Relaxed structures: SnGe5S3Te3

In SnGe5S3Te3, every Ge atom was replaced by Cd, Hg or Pb. Each began in the structure of SnGe5S3Te3, and the atoms and the lattice relaxed within its symmetry.

SnCd5S3Te3 (Cm), held on the lattice of SnGe5S3Te3, relaxed in PBEsol (VASP):
{"group": "Cm", "cell": {"a": 22.037, "b": 4.014, "c": 6.723, "beta": 104.28}, "sites": [["Cd", "2a", 0.011, 0, 0.9704], ["Cd", "2a", 0.161, 0, 0.8198], ["Cd", "2a", 0.1741, 0.5, 0.3785], ["Cd", "2a", 0.3436, 0.5, 0.2015], ["Cd", "2a", 0.4911, 0, 0.5279], ["S", "2a", 0.0768, 0.5, 0.8773], ["S", "2a", 0.2477, 0.5, 0.7515], ["S", "2a", 0.4155, 0.5, 0.5877], ["Sn", "2a", 0.327, 0, 0.6766], ["Te", "2a", 0.082, 0, 0.4054], ["Te", "2a", 0.2463, 0, 0.2182], ["Te", "2a", 0.4239, 0, 0.0852]]}
